Relaxed structures from a DFT study of W on Hf's site in HfO2 (P42/nmc)

They can include metastable forms and reference structures, such as a clean host or a free molecule. Learned potentials proposed many of the starting structures, and made any amorphous part.

A periodic cell (Hf19O40W, charge -1, net moment 1 μB), relaxed in HSE06:
60
Lattice="3.5764 7.1528 -5.2019 3.5764 7.1528 5.2019 7.1528 -3.5764 -5.2019" pbc="T T T"
O 9.793 2.792 -8.072
O 7.927 4.47 -7.555
Hf 9.838 4.529 -6.632
Hf 6.239 4.453 -6.342
O 9.525 6.31 -5.712
O 6.356 6.308 -5.45
O 6.289 2.572 -5.448
O 9.795 2.791 -5.448
O 13.399 9.688 -5.42
O 11.509 8.014 -4.978
O 8.039 8.188 -4.99
O 8.155 0.91 -4.881
O 7.928 4.453 -4.879
O 4.721 4.437 -4.688
Hf 8.017 -0.976 -4.009
Hf 4.514 2.515 -4.015
Hf 8.061 6.344 -4.009
Hf 8.039 2.681 -3.872
Hf 11.613 9.835 -3.906
Hf 11.768 6.314 -3.823
Hf 4.498 6.222 -3.745
Hf 8 9.872 -3.748
O 6.217 -1.115 -3.097
O 9.862 6.471 -3.096
O 9.86 9.713 -2.875
O 9.877 2.595 -2.811
O 2.818 2.675 -2.793
O 6.203 2.768 -2.814
O 6.345 6.234 -2.795
O 6.157 9.862 -2.801
O 4.477 0.802 -2.428
O 4.505 8.002 -2.394
O 11.729 8.038 -2.351
O 7.996 8.085 -2.397
O 7.911 0.915 -2.347
O 8.166 4.443 -2.345
O 4.467 4.727 -2.081
O 8.036 11.358 -2.077
Hf 6.371 4.556 -1.367
Hf 9.815 7.988 -1.433
Hf 6.129 11.534 -1.368
Hf 2.675 0.895 -1.318
W 6.253 8.041 -1.258
Hf 6.188 1.04 -1.233
Hf 9.893 4.321 -1.233
Hf 2.689 4.492 -1.141
O 10.132 6.205 -0.51
O 2.581 2.634 -0.248
O 6.268 2.827 -0.222
O 6.159 6.21 -0.132
O 6.348 9.875 -0.136
O 0.895 0.754 0.213
O 8.153 4.501 0.225
O 8.171 7.882 0.152
O 4.334 8.208 0.154
O 4.212 4.503 0.513
Hf 4.412 6.423 1.188
Hf 7.887 6.202 1.381
O 6.107 6.26 2.41
O 4.452 8.136 2.775

A periodic cell (Hf19O40W, charge -2), relaxed in HSE06:
60
Lattice="3.5764 7.1528 -5.2019 3.5764 7.1528 5.2019 7.1528 -3.5764 -5.2019" pbc="T T T"
O 9.717 2.839 -8.047
O 7.99 4.554 -7.549
Hf 10.005 4.524 -6.55
Hf 6.345 4.269 -6.34
O 6.542 6.22 -5.731
O 9.987 2.77 -5.511
O 9.663 6.259 -5.527
O 13.33 9.771 -5.389
O 6.368 2.458 -5.347
O 4.56 4.464 -5.063
O 7.995 4.338 -4.877
O 8.127 8.161 -4.943
O 8.41 0.876 -4.592
O 11.158 8.137 -4.593
Hf 4.254 2.533 -4.242
Hf 8.005 6.28 -4.075
Hf 8.169 -1.09 -3.986
Hf 8.079 9.911 -3.881
Hf 11.565 10 -3.936
Hf 4.345 6.184 -3.824
Hf 11.616 6.337 -3.763
Hf 4.615 -0.896 -3.717
Hf 7.906 2.643 -3.683
O 6.226 5.846 -3.189
O 6.455 -0.963 -2.857
O 9.919 2.694 -2.851
O 2.734 2.559 -2.846
O 6.047 2.728 -2.812
O 9.709 6.189 -2.847
O 9.823 9.746 -2.733
O 6.32 9.961 -2.741
O 7.854 7.861 -2.463
O 4.638 8.001 -2.418
O 8.269 11.748 -2.445
O 4.579 0.761 -2.334
O 4.252 4.623 -2.336
O 8.018 4.279 -2.226
O 11.606 7.847 -2.097
O 8.055 1.179 -2.028
Hf 2.706 0.852 -1.452
Hf 6.1 4.584 -1.467
Hf 6.464 11.711 -1.455
Hf 9.618 7.946 -1.414
Hf 9.81 4.45 -1.3
Hf 6.256 1.047 -1.141
Hf 2.612 4.479 -1.095
W 6.418 8.344 -1.055
O 6.07 6.407 -0.548
O 10.137 6.245 -0.277
O 2.707 2.592 -0.219
O 6.249 2.906 -0.174
O 5.953 10.213 -0.121
O 8.139 7.787 0.13
O 0.997 0.707 0.178
O 4.411 4.492 0.249
O 4.446 8.222 0.194
O 8.173 4.613 0.274
Hf 4.488 6.373 1.165
O 6.286 6.568 2.061
O 4.429 8.101 2.824

A periodic cell (Hf19O40W, charge -3, net moment 1 μB), relaxed in HSE06:
60
Lattice="3.5764 7.1528 -5.2019 3.5764 7.1528 5.2019 7.1528 -3.5764 -5.2019" pbc="T T T"
O 9.849 2.882 -8.21
O 7.956 4.465 -7.585
Hf 9.976 4.523 -6.784
Hf 6.243 4.406 -6.359
O 9.525 6.245 -5.781
O 9.946 2.827 -5.566
O 6.439 6.302 -5.493
O 13.198 9.677 -5.507
O 6.29 2.53 -5.4
O 8.233 0.898 -4.859
O 7.918 4.354 -4.929
O 11.248 8.06 -4.86
O 8.139 8.137 -4.843
O 4.764 4.459 -4.705
Hf 8.02 -1.096 -4.086
Hf 4.346 2.467 -4.098
Hf 8.113 6.204 -4.11
Hf 11.612 9.877 -3.923
Hf 7.874 2.62 -3.846
Hf 11.803 6.388 -3.765
Hf 4.633 6.201 -3.709
Hf 7.961 9.849 -3.679
O 6.224 -1.142 -3.183
O 9.815 6.497 -3.072
O 6.074 10.112 -2.957
O 9.905 2.598 -2.881
O 6.475 6.068 -2.908
O 6.089 2.756 -2.769
O 9.861 9.743 -2.817
O 2.831 2.837 -2.668
O 4.634 8.065 -2.506
O 4.413 0.73 -2.355
O 8.178 4.324 -2.406
O 7.816 1.044 -2.298
O 11.749 8.118 -2.329
O 7.886 8.259 -2.145
O 4.479 4.849 -2.039
O 8.021 11.264 -2.032
Hf 6.113 11.616 -1.524
Hf 2.591 0.835 -1.406
Hf 6.392 4.532 -1.42
Hf 9.796 7.991 -1.434
Hf 9.863 4.297 -1.263
Hf 6.128 1.087 -1.142
Hf 2.718 4.419 -1.088
O 10.32 6.173 -0.622
W 6.481 8.182 -0.568
O 2.622 2.51 -0.238
O 6.205 2.907 -0.174
O 6.182 6.116 -0.134
O 6.158 10.207 -0.076
O 0.875 0.618 0.096
O 4.458 8.288 0.094
O 8.187 4.56 0.168
O 8.411 7.684 0.224
O 4.162 4.483 0.543
Hf 4.401 6.451 1.1
Hf 7.779 6.193 1.444
O 5.97 6.091 2.484
O 4.427 8.147 2.681

A periodic cell (Hf19O40W, charge -4), relaxed in HSE06:
60
Lattice="3.5764 7.1528 -5.2019 3.5764 7.1528 5.2019 7.1528 -3.5764 -5.2019" pbc="T T T"
O 9.878 2.578 -8.203
O 8.012 4.282 -7.554
Hf 9.842 4.42 -6.68
Hf 6.312 4.611 -6.293
O 6.601 2.728 -5.628
O 9.542 2.751 -5.625
O 10.167 6.162 -5.619
O 13.763 9.796 -5.648
O 6.268 6.5 -5.335
O 11.667 8.086 -4.971
O 8.127 0.813 -4.9
O 8.026 4.688 -4.918
O 8.347 7.979 -4.776
O 4.817 4.484 -4.746
Hf 11.762 6.04 -4.172
Hf 8.048 2.72 -4.038
Hf 4.473 6.407 -4.002
Hf 7.864 9.827 -3.854
Hf 7.898 -0.907 -3.842
Hf 11.502 9.787 -3.798
Hf 4.262 2.751 -3.734
Hf 7.969 6.332 -3.672
O 9.833 2.61 -2.988
O 6.259 2.812 -3.003
O 6.109 -0.777 -2.853
O 9.904 6.269 -2.909
O 9.675 9.701 -2.942
O 6.119 10.074 -2.891
O 6.153 6.05 -2.82
O 2.437 2.85 -2.697
O 4.353 8.07 -2.61
O 7.918 1.028 -2.351
O 8.115 4.469 -2.385
O 11.563 8.285 -2.257
O 4.442 1.167 -2.193
O 7.858 8.009 -2.173
O 8.113 11.623 -2.226
O 4.382 4.257 -2.14
Hf 6.275 4.363 -1.506
Hf 2.593 0.937 -1.445
Hf 9.757 8.129 -1.364
Hf 6.157 11.669 -1.448
Hf 9.854 4.509 -1.307
Hf 6.23 0.87 -1.213
Hf 2.58 4.43 -1.188
W 6.467 7.877 -0.353
O 6.278 2.743 -0.282
O 9.798 6.311 -0.315
O 2.796 2.522 -0.219
O 6.416 10.055 -0.214
O 6.122 5.768 -0.035
O 0.822 1.032 0.087
O 4.471 7.729 0.096
O 8.327 4.351 0.233
O 8.403 8.259 0.385
O 4.061 4.47 0.451
Hf 7.941 6.287 1.084
Hf 4.651 6.14 1.456
O 6.396 6.162 2.602
O 4.451 7.955 2.691

A periodic cell (Hf19O40W, charge +2), relaxed in DD-RSH-CAM:
60
Lattice="3.5764 7.1528 -5.2019 3.5764 7.1528 5.2019 7.1528 -3.5764 -5.2019" pbc="T T T"
O 9.89 2.834 -8.066
O 7.989 4.429 -7.549
Hf 6.229 4.447 -6.5
Hf 9.783 4.433 -6.515
O 6.225 6.231 -5.503
O 13.352 9.869 -5.463
O 6.164 2.678 -5.444
O 9.919 2.68 -5.444
O 9.867 6.192 -5.385
O 8.013 0.939 -4.995
O 4.347 4.446 -5.003
O 8.077 4.423 -4.994
O 11.69 7.999 -4.937
O 8.035 8.025 -4.819
Hf 4.489 6.193 -3.952
Hf 8.036 9.901 -3.954
Hf 8.073 -0.814 -3.922
Hf 4.486 2.709 -3.872
Hf 8.053 2.682 -3.863
Hf 8.03 6.175 -3.927
Hf 11.628 9.837 -3.928
Hf 11.566 6.262 -3.814
O 6.263 6.021 -2.958
O 6.263 10.076 -2.956
O 2.679 2.602 -2.896
O 9.839 2.551 -2.865
O 6.263 2.81 -2.865
O 9.788 9.687 -2.863
O 6.335 -1.08 -2.797
O 9.765 6.448 -2.799
O 7.956 0.918 -2.361
O 4.422 4.448 -2.39
O 8.146 4.447 -2.362
O 8.104 11.645 -2.39
O 11.692 8.092 -2.349
O 4.562 0.843 -2.25
O 4.753 8.038 -2.121
O 7.77 8.061 -2.11
Hf 6.278 4.429 -1.387
Hf 6.247 11.667 -1.386
Hf 2.686 0.895 -1.33
Hf 2.723 4.49 -1.299
Hf 9.907 8.085 -1.32
Hf 6.292 0.84 -1.171
Hf 9.809 4.531 -1.171
W 6.261 8.046 -1.095
O 6.237 6.347 -0.385
O 6.258 9.746 -0.383
O 2.714 2.709 -0.3
O 6.316 2.653 -0.26
O 9.795 6.332 -0.181
O 4.586 4.495 0.198
O 7.975 4.524 0.265
O 0.9 0.917 0.378
O 7.871 8.038 0.398
O 4.611 8.056 0.386
Hf 4.461 6.234 1.325
Hf 8.111 6.256 1.395
O 6.264 6.341 2.306
O 4.385 8.099 2.951

A periodic cell (Hf19O40W, charge +1, net moment 1 μB), relaxed in DD-RSH-CAM:
60
Lattice="3.5764 7.1528 -5.2019 3.5764 7.1528 5.2019 7.1528 -3.5764 -5.2019" pbc="T T T"
O 9.862 2.792 -8.057
O 8.024 4.469 -7.526
Hf 9.867 4.449 -6.496
Hf 6.272 4.458 -6.487
O 6.248 6.247 -5.501
O 13.35 9.868 -5.456
O 6.205 2.699 -5.445
O 9.884 2.665 -5.446
O 9.847 6.235 -5.404
O 4.364 4.466 -4.954
O 8.01 0.921 -4.947
O 8.079 4.442 -4.949
O 8.038 8.04 -4.87
O 11.692 8.003 -4.917
Hf 8.081 -0.849 -3.916
Hf 4.482 2.704 -3.885
Hf 8.05 2.681 -3.859
Hf 4.486 6.236 -3.904
Hf 8.02 6.211 -3.917
Hf 11.626 9.837 -3.911
Hf 8.037 9.859 -3.903
Hf 11.55 6.26 -3.825
O 2.671 2.581 -2.916
O 9.847 2.573 -2.862
O 6.251 2.793 -2.861
O 6.264 6.031 -2.936
O 9.814 9.729 -2.853
O 6.259 10.066 -2.936
O 6.336 -1.029 -2.809
O 9.763 6.397 -2.81
O 4.548 0.862 -2.29
O 7.981 0.937 -2.326
O 4.406 4.431 -2.346
O 8.12 4.43 -2.328
O 11.653 8.051 -2.324
O 8.118 11.665 -2.345
O 4.671 8 -2.207
O 7.853 8.098 -2.201
Hf 6.258 4.43 -1.364
Hf 6.267 11.666 -1.365
Hf 2.684 0.893 -1.347
Hf 2.676 4.48 -1.284
Hf 9.814 8.069 -1.294
Hf 6.281 0.861 -1.209
Hf 9.821 4.505 -1.209
W 6.261 8.048 -1.114
O 6.209 6.343 -0.372
O 6.293 9.752 -0.368
O 2.69 2.691 -0.298
O 6.315 2.651 -0.252
O 9.819 6.283 -0.202
O 4.569 4.474 0.247
O 0.899 0.901 0.33
O 7.97 4.518 0.283
O 8.015 8.031 0.308
O 4.49 8.062 0.304
Hf 4.465 6.236 1.316
Hf 8.128 6.258 1.38
O 6.275 6.364 2.283
O 4.398 8.08 2.911

A periodic cell (Hf19O40W, net moment 2 μB), relaxed in DD-RSH-CAM:
60
Lattice="3.5764 7.1528 -5.2019 3.5764 7.1528 5.2019 7.1528 -3.5764 -5.2019" pbc="T T T"
O 9.845 2.716 -8.083
O 8.041 4.459 -7.528
Hf 6.27 4.469 -6.504
Hf 9.858 4.47 -6.513
O 6.256 2.689 -5.483
O 9.841 2.672 -5.483
O 6.255 6.249 -5.463
O 9.838 6.266 -5.487
O 13.398 9.843 -5.481
O 8.035 0.891 -4.926
O 4.43 4.465 -4.919
O 8.06 4.47 -4.926
O 8.033 8.047 -4.936
O 11.662 8.034 -4.926
Hf 8.058 -0.898 -3.902
Hf 4.469 2.673 -3.91
Hf 8.049 2.68 -3.9
Hf 11.626 6.246 -3.91
Hf 4.483 6.26 -3.892
Hf 8.04 6.259 -3.9
Hf 8.038 9.831 -3.892
Hf 11.625 9.833 -3.906
O 6.269 -0.935 -2.887
O 2.684 2.666 -2.871
O 6.256 2.696 -2.881
O 9.841 2.67 -2.882
O 9.829 6.297 -2.887
O 9.828 9.799 -2.88
O 6.263 6.232 -2.839
O 6.258 9.859 -2.839
O 4.482 0.884 -2.344
O 8.041 0.897 -2.325
O 4.462 4.471 -2.319
O 8.059 4.467 -2.325
O 4.528 8.042 -2.338
O 7.995 8.049 -2.338
O 11.634 8.056 -2.326
O 8.061 11.622 -2.319
Hf 2.686 0.892 -1.304
Hf 6.262 0.899 -1.304
Hf 2.676 4.469 -1.302
Hf 6.26 4.486 -1.296
Hf 9.839 4.46 -1.304
W 6.261 8.045 -1.299
Hf 9.817 8.044 -1.31
Hf 6.264 11.603 -1.296
O 2.69 2.688 -0.261
O 6.277 2.67 -0.279
O 9.837 6.247 -0.285
O 6.259 6.31 -0.266
O 6.264 9.78 -0.267
O 4.453 8.046 0.234
O 8.069 8.044 0.234
O 0.91 0.891 0.266
O 4.514 4.473 0.282
O 8.011 4.479 0.275
Hf 4.477 6.264 1.293
Hf 8.049 6.266 1.292
O 6.262 6.274 2.331
O 4.466 8.055 2.858

A periodic cell (Hf19O40W, charge -1, net moment 3 μB), relaxed in DD-RSH-CAM:
60
Lattice="3.5764 7.1528 -5.2019 3.5764 7.1528 5.2019 7.1528 -3.5764 -5.2019" pbc="T T T"
O 9.831 2.726 -8.058
O 8.051 4.52 -7.486
Hf 9.948 4.48 -6.565
Hf 6.298 4.472 -6.41
O 6.233 2.638 -5.477
O 9.849 2.73 -5.481
O 9.835 6.215 -5.466
O 6.304 6.331 -5.502
O 13.411 9.774 -5.464
O 8.104 0.912 -4.897
O 4.593 4.51 -4.938
O 7.955 4.461 -4.876
O 11.497 8.046 -4.871
O 8.109 8.067 -4.913
Hf 8.086 -0.901 -3.929
Hf 4.424 2.736 -3.935
Hf 8.032 2.686 -3.855
Hf 4.463 6.275 -3.897
Hf 7.988 6.272 -3.922
Hf 11.55 6.27 -3.86
Hf 8.054 9.823 -3.884
Hf 11.622 9.82 -3.893
O 6.237 5.969 -2.976
O 6.266 10.134 -3
O 6.317 -0.953 -2.864
O 2.646 2.556 -2.932
O 9.857 2.635 -2.898
O 6.211 2.711 -2.888
O 9.758 6.311 -2.859
O 9.838 9.803 -2.852
O 4.349 4.386 -2.35
O 4.518 0.854 -2.312
O 7.996 0.981 -2.285
O 8.068 4.365 -2.265
O 4.602 8.023 -2.335
O 11.611 8.006 -2.302
O 7.914 8.085 -2.325
O 8.147 11.695 -2.349
Hf 2.666 0.897 -1.42
Hf 6.184 4.445 -1.412
Hf 9.723 8.038 -1.351
Hf 6.294 11.643 -1.423
Hf 6.257 0.905 -1.221
Hf 2.628 4.483 -1.21
Hf 9.813 4.452 -1.216
W 6.26 8.041 -0.962
O 2.612 2.624 -0.321
O 6.263 2.734 -0.255
O 9.826 6.298 -0.267
O 6.319 9.995 -0.282
O 6.234 6.083 -0.249
O 0.82 0.879 0.279
O 4.354 4.433 0.255
O 8.007 8.032 0.285
O 4.51 8.055 0.277
O 8.196 4.452 0.353
Hf 4.491 6.207 1.277
Hf 8.085 6.234 1.346
O 6.267 6.362 2.296
O 4.397 8.067 2.879

A periodic cell (Hf19O40W, charge -2), relaxed in DD-RSH-CAM:
60
Lattice="3.5764 7.1528 -5.2019 3.5764 7.1528 5.2019 7.1528 -3.5764 -5.2019" pbc="T T T"
O 9.841 2.894 -8.153
O 7.961 4.466 -7.544
Hf 9.987 4.528 -6.698
Hf 6.269 4.397 -6.353
O 9.522 6.275 -5.739
O 9.908 2.811 -5.525
O 6.388 6.283 -5.509
O 13.293 9.705 -5.456
O 6.299 2.529 -5.418
O 8.065 8.161 -4.954
O 7.899 4.398 -4.858
O 8.258 0.908 -4.796
O 4.656 4.419 -4.768
O 11.275 8.075 -4.836
Hf 4.328 2.429 -4.171
Hf 8.063 6.29 -4.085
Hf 8.062 -1.048 -4.028
Hf 11.618 9.876 -3.893
Hf 7.894 2.652 -3.807
Hf 4.561 6.169 -3.751
Hf 11.74 6.359 -3.788
Hf 8.007 9.893 -3.757
O 6.262 -1.126 -3.122
O 9.8 6.415 -3.042
O 9.902 2.611 -2.86
O 6.398 6.014 -2.935
O 6.173 10.03 -2.868
O 2.789 2.737 -2.754
O 6.07 2.733 -2.801
O 9.847 9.725 -2.824
O 4.42 0.754 -2.42
O 4.676 8.071 -2.38
O 7.895 1.04 -2.251
O 8.127 4.284 -2.294
O 7.912 8.073 -2.329
O 11.727 8.085 -2.307
O 4.43 4.802 -2.084
O 8.073 11.363 -2.122
Hf 6.197 11.636 -1.469
Hf 2.636 0.868 -1.357
Hf 6.312 4.547 -1.386
Hf 9.782 7.969 -1.438
Hf 6.155 1.08 -1.19
Hf 9.869 4.332 -1.246
Hf 2.683 4.46 -1.104
W 6.461 8.181 -0.888
O 10.301 6.19 -0.56
O 2.63 2.584 -0.235
O 6.196 2.874 -0.186
O 6.211 6.276 -0.186
O 6.096 10.086 -0.129
O 8.343 7.703 0.141
O 0.918 0.688 0.184
O 8.156 4.54 0.23
O 4.391 8.247 0.158
O 4.26 4.513 0.476
Hf 4.403 6.449 1.151
Hf 7.867 6.181 1.451
O 6.065 6.179 2.399
O 4.447 8.119 2.75

A periodic cell (Hf19O40W, charge -1, net moment 1 μB), relaxed in DD-RSH-CAM:
60
Lattice="3.5764 7.1528 -5.2019 3.5764 7.1528 5.2019 7.1528 -3.5764 -5.2019" pbc="T T T"
O 9.787 2.789 -8.074
O 7.935 4.482 -7.546
Hf 9.841 4.524 -6.63
Hf 6.245 4.449 -6.342
O 9.545 6.305 -5.692
O 6.283 2.574 -5.451
O 9.802 2.787 -5.451
O 6.364 6.308 -5.461
O 13.385 9.698 -5.427
O 11.514 8.011 -4.963
O 8.044 8.186 -4.99
O 8.16 0.909 -4.87
O 7.927 4.451 -4.874
O 4.706 4.444 -4.711
Hf 8.018 -0.98 -4.02
Hf 4.509 2.528 -4.011
Hf 8.061 6.342 -4.021
Hf 8.041 2.68 -3.861
Hf 11.613 9.836 -3.912
Hf 11.754 6.307 -3.823
Hf 4.492 6.222 -3.742
Hf 8.003 9.87 -3.745
O 6.23 -1.101 -3.076
O 9.849 6.459 -3.075
O 9.864 9.717 -2.876
O 9.883 2.601 -2.818
O 2.808 2.663 -2.805
O 6.199 2.765 -2.82
O 6.346 6.216 -2.811
O 6.154 9.876 -2.808
O 4.482 0.807 -2.418
O 4.506 7.985 -2.395
O 7.994 8.101 -2.398
O 7.924 0.943 -2.328
O 8.157 4.42 -2.33
O 11.719 8.026 -2.339
O 4.46 4.717 -2.099
O 8.043 11.371 -2.097
Hf 6.36 4.556 -1.364
Hf 9.81 7.99 -1.431
Hf 6.142 11.536 -1.362
Hf 2.677 0.893 -1.327
W 6.251 8.044 -1.274
Hf 6.192 1.034 -1.235
Hf 9.889 4.328 -1.236
Hf 2.683 4.49 -1.139
O 10.113 6.21 -0.489
O 2.574 2.629 -0.254
O 6.279 2.818 -0.229
O 6.162 6.217 -0.144
O 6.344 9.873 -0.143
O 0.889 0.753 0.213
O 8.146 4.505 0.237
O 8.154 7.897 0.167
O 4.349 8.196 0.169
O 4.225 4.496 0.492
Hf 4.419 6.41 1.189
Hf 7.903 6.211 1.377
O 6.12 6.277 2.395
O 4.448 8.133 2.786

A periodic cell (Hf19O40W, charge -2), relaxed in DD-RSH-CAM:
60
Lattice="3.5764 7.1528 -5.2019 3.5764 7.1528 5.2019 7.1528 -3.5764 -5.2019" pbc="T T T"
O 9.718 2.838 -8.055
O 7.989 4.553 -7.547
Hf 10.004 4.524 -6.553
Hf 6.344 4.28 -6.344
O 6.541 6.225 -5.726
O 9.987 2.769 -5.516
O 9.662 6.259 -5.53
O 6.363 2.469 -5.357
O 13.335 9.772 -5.396
O 4.559 4.462 -5.057
O 7.988 4.344 -4.873
O 8.129 8.163 -4.941
O 8.403 0.878 -4.597
O 11.165 8.135 -4.599
Hf 4.264 2.537 -4.233
Hf 8.008 6.284 -4.071
Hf 8.165 -1.087 -3.986
Hf 8.079 9.91 -3.88
Hf 11.566 9.997 -3.937
Hf 4.348 6.189 -3.823
Hf 11.618 6.332 -3.769
Hf 4.607 -0.896 -3.719
Hf 7.909 2.646 -3.686
O 6.228 5.85 -3.186
O 6.447 -0.968 -2.865
O 2.736 2.551 -2.855
O 9.916 2.691 -2.852
O 9.715 6.191 -2.851
O 6.052 2.73 -2.816
O 6.32 9.965 -2.752
O 9.825 9.751 -2.738
O 7.872 7.864 -2.457
O 4.627 8.005 -2.42
O 8.258 11.742 -2.434
O 4.576 0.758 -2.33
O 4.256 4.629 -2.33
O 8.021 4.279 -2.224
O 11.612 7.844 -2.1
O 8.049 1.18 -2.032
Hf 2.702 0.853 -1.451
Hf 6.105 4.584 -1.466
Hf 6.453 11.706 -1.452
Hf 9.628 7.947 -1.41
Hf 9.812 4.449 -1.302
Hf 6.253 1.044 -1.139
Hf 2.614 4.48 -1.093
W 6.416 8.333 -1.061
O 6.071 6.398 -0.54
O 10.133 6.243 -0.283
O 2.702 2.593 -0.223
O 6.248 2.902 -0.177
O 5.968 10.203 -0.117
O 8.146 7.797 0.141
O 0.996 0.711 0.183
O 4.437 8.216 0.2
O 4.407 4.49 0.254
O 8.179 4.609 0.281
Hf 4.485 6.371 1.165
O 6.281 6.565 2.066
O 4.429 8.1 2.827

A periodic cell (Hf19O40W, charge -3, net moment 1 μB), relaxed in DD-RSH-CAM:
60
Lattice="3.5764 7.1528 -5.2019 3.5764 7.1528 5.2019 7.1528 -3.5764 -5.2019" pbc="T T T"
O 9.842 2.875 -8.211
O 7.957 4.469 -7.582
Hf 9.97 4.52 -6.785
Hf 6.246 4.409 -6.358
O 9.532 6.241 -5.774
O 9.952 2.824 -5.571
O 6.444 6.303 -5.498
O 13.197 9.679 -5.515
O 6.292 2.536 -5.405
O 8.232 0.9 -4.857
O 7.916 4.356 -4.922
O 11.249 8.06 -4.855
O 8.143 8.139 -4.84
O 4.762 4.465 -4.712
Hf 8.02 -1.096 -4.088
Hf 4.346 2.477 -4.095
Hf 8.11 6.208 -4.111
Hf 11.609 9.875 -3.927
Hf 7.873 2.62 -3.842
Hf 11.795 6.385 -3.769
Hf 4.626 6.202 -3.709
Hf 7.964 9.848 -3.674
O 6.227 -1.135 -3.177
O 9.811 6.491 -3.068
O 6.077 10.113 -2.961
O 9.902 2.599 -2.886
O 6.469 6.06 -2.917
O 6.091 2.753 -2.773
O 9.863 9.746 -2.82
O 2.822 2.835 -2.675
O 4.613 8.062 -2.519
O 8.171 4.319 -2.394
O 4.413 0.733 -2.348
O 7.822 1.052 -2.289
O 11.743 8.109 -2.325
O 7.898 8.265 -2.143
O 4.475 4.844 -2.043
O 8.026 11.274 -2.04
Hf 6.119 11.614 -1.524
Hf 2.591 0.834 -1.408
Hf 6.384 4.535 -1.417
Hf 9.799 7.992 -1.428
Hf 9.862 4.301 -1.264
Hf 6.131 1.079 -1.142
Hf 2.714 4.419 -1.091
O 10.311 6.173 -0.615
W 6.487 8.183 -0.564
O 2.612 2.512 -0.245
O 6.212 2.901 -0.184
O 6.189 6.115 -0.13
O 6.156 10.208 -0.077
O 0.875 0.619 0.096
O 4.468 8.276 0.102
O 8.187 4.556 0.177
O 8.414 7.696 0.233
O 4.165 4.476 0.536
Hf 4.401 6.438 1.101
Hf 7.791 6.195 1.442
O 5.98 6.099 2.477
O 4.427 8.144 2.685

A periodic cell (Hf19O40W, charge -4), relaxed in DD-RSH-CAM:
60
Lattice="3.5764 7.1528 -5.2019 3.5764 7.1528 5.2019 7.1528 -3.5764 -5.2019" pbc="T T T"
O 9.878 2.578 -8.203
O 8.013 4.28 -7.547
Hf 9.842 4.421 -6.679
Hf 6.312 4.612 -6.294
O 13.761 9.795 -5.653
O 6.599 2.728 -5.627
O 9.541 2.751 -5.627
O 10.17 6.16 -5.621
O 6.26 6.497 -5.34
O 11.665 8.085 -4.963
O 8.126 0.815 -4.898
O 8.02 4.685 -4.916
O 8.341 7.976 -4.779
O 4.816 4.484 -4.749
Hf 11.76 6.041 -4.166
Hf 8.049 2.719 -4.036
Hf 4.468 6.404 -4.009
Hf 7.867 9.829 -3.858
Hf 7.898 -0.908 -3.845
Hf 11.505 9.788 -3.793
Hf 4.267 2.75 -3.734
Hf 7.97 6.33 -3.673
O 9.832 2.61 -2.988
O 6.261 2.82 -3
O 6.114 -0.773 -2.856
O 9.904 6.261 -2.913
O 9.676 9.698 -2.944
O 6.123 10.08 -2.901
O 6.152 6.04 -2.833
O 2.441 2.844 -2.697
O 4.334 8.069 -2.623
O 8.113 4.475 -2.377
O 7.921 1.025 -2.345
O 11.561 8.285 -2.252
O 4.445 1.17 -2.188
O 7.873 7.999 -2.183
O 8.113 11.627 -2.232
O 4.38 4.254 -2.141
Hf 6.271 4.369 -1.506
Hf 2.597 0.935 -1.442
Hf 9.756 8.132 -1.361
Hf 6.16 11.665 -1.448
Hf 9.854 4.509 -1.3
Hf 6.234 0.87 -1.209
Hf 2.58 4.429 -1.189
W 6.469 7.878 -0.356
O 6.284 2.743 -0.288
O 9.799 6.313 -0.316
O 2.792 2.522 -0.22
O 6.411 10.061 -0.204
O 6.129 5.769 -0.027
O 0.822 1.032 0.087
O 4.475 7.738 0.1
O 8.332 4.355 0.241
O 4.061 4.471 0.45
O 8.395 8.258 0.384
Hf 7.945 6.288 1.089
Hf 4.647 6.143 1.452
O 6.391 6.164 2.6
O 4.453 7.952 2.701
